Relaxed structures: InGaAl2PAs3

In InGaAl2PAs3, every P atom was replaced by N or Sb. Each began in the structure of InGaAl2PAs3, and the atoms and the lattice relaxed within its symmetry.

InGaAl2NAs3 (Amm2), unstable to distortion according to a learned potential, relaxed in PBEsol (VASP):
{"group": "Amm2", "cell": {"a": 3.903, "b": 7.913, "c": 10.568}, "sites": [["Al", "4e", 0.5, 0.1986, 0.2714], ["As", "2b", 0.5, 0, 0.8336], ["As", "4d", 0, 0.2495, 0.6362], ["Ga", "2a", 0, 0, 0.4862], ["In", "2a", 0, 0, 0.9875], ["N", "2b", 0.5, 0, 0.3775]]}
